Relaxed structures: CaV2O6

In CaV2O6, a fraction x of the V atoms was replaced by Ta. Every composition used one cell of 9 atoms with 2 of these sites, and the atoms and the lattice relaxed.

CaV2O6 (C2/m), relaxed in vdW-DF2 (VASP):
{"group": "C2/m", "cell": {"a": 10.287, "b": 3.705, "c": 7.301, "beta": 103.7}, "sites": [["Ca", "2a", 0, 0, 0], ["O", "4i", 0.0866, 0, 0.7288], ["O", "4i", 0.1407, 0.5, 0.126], ["O", "4i", 0.2497, 0, 0.3981], ["V", "4i", 0.234, 0, 0.6711]]}

CaTaVO6 (Cm), relaxed in r2SCAN (VASP):
{"group": "Cm", "cell": {"a": 9.632, "b": 3.729, "c": 7.181, "beta": 114.76}, "sites": [["Ca", "2a", 0.002, 0, 0.0013], ["O", "2a", 0.0119, 0, 0.6858], ["O", "2a", 0.1727, 0.5, 0.1408], ["O", "2a", 0.1963, 0.5, 0.5535], ["O", "2a", 0.3031, 0, 0.4271], ["O", "2a", 0.3385, 0, 0.8821], ["O", "2a", 0.474, 0.5, 0.313], ["Ta", "2a", 0.1808, 0, 0.6256], ["V", "2a", 0.3206, 0.5, 0.3708]]}

CaTaVO6 (Cm), relaxed in PBEsol (VASP):
{"group": "Cm", "cell": {"a": 9.604, "b": 3.721, "c": 7.155, "beta": 114.96}, "sites": [["Ca", "2a", 0.0015, 0, 0.0006], ["O", "2a", 0.0115, 0, 0.6865], ["O", "2a", 0.1719, 0.5, 0.1402], ["O", "2a", 0.1959, 0.5, 0.5528], ["O", "2a", 0.3033, 0, 0.4276], ["O", "2a", 0.3401, 0, 0.8831], ["O", "2a", 0.4745, 0.5, 0.3128], ["Ta", "2a", 0.1805, 0, 0.6248], ["V", "2a", 0.3208, 0.5, 0.3714]]}

CaTaVO6 (Cm), relaxed in vdW-DF2 (VASP):
{"group": "Cm", "cell": {"a": 9.913, "b": 3.78, "c": 7.321, "beta": 114.51}, "sites": [["Ca", "2a", 0.0006, 0, 0.0014], ["O", "2a", 0.0175, 0, 0.694], ["O", "2a", 0.1719, 0.5, 0.1362], ["O", "2a", 0.1957, 0.5, 0.5536], ["O", "2a", 0.3031, 0, 0.4264], ["O", "2a", 0.3399, 0, 0.882], ["O", "2a", 0.4717, 0.5, 0.3112], ["Ta", "2a", 0.1814, 0, 0.6298], ["V", "2a", 0.3182, 0.5, 0.3653]]}

CaTaVO6 (Cm), relaxed in HSE06 (VASP):
{"group": "Cm", "cell": {"a": 9.624, "b": 3.725, "c": 7.194, "beta": 114.62}, "sites": [["Ca", "2a", 0.0008, 0, 0.9994], ["O", "2a", 0.0141, 0, 0.6869], ["O", "2a", 0.1743, 0.5, 0.1447], ["O", "2a", 0.1969, 0.5, 0.5539], ["O", "2a", 0.302, 0, 0.4271], ["O", "2a", 0.3388, 0, 0.8793], ["O", "2a", 0.4716, 0.5, 0.3134], ["Ta", "2a", 0.1815, 0, 0.625], ["V", "2a", 0.3198, 0.5, 0.3705]]}

CaTa2O6 (C2/m), relaxed in r2SCAN (VASP):
{"group": "C2/m", "cell": {"a": 10.0, "b": 3.823, "c": 7.259, "beta": 116.11}, "sites": [["Ca", "2a", 0, 0, 0], ["O", "4i", 0.0156, 0, 0.686], ["O", "4i", 0.1632, 0.5, 0.1213], ["O", "4i", 0.2005, 0.5, 0.5662], ["Ta", "4i", 0.1784, 0, 0.6256]]}

CaTa2O6 (C2/m), relaxed in vdW-DF2 (VASP):
{"group": "C2/m", "cell": {"a": 10.239, "b": 3.885, "c": 7.377, "beta": 115.98}, "sites": [["Ca", "2a", 0, 0, 0], ["O", "4i", 0.0175, 0, 0.6888], ["O", "4i", 0.1628, 0.5, 0.12], ["O", "4i", 0.1996, 0.5, 0.5663], ["Ta", "4i", 0.1789, 0, 0.6286]]}
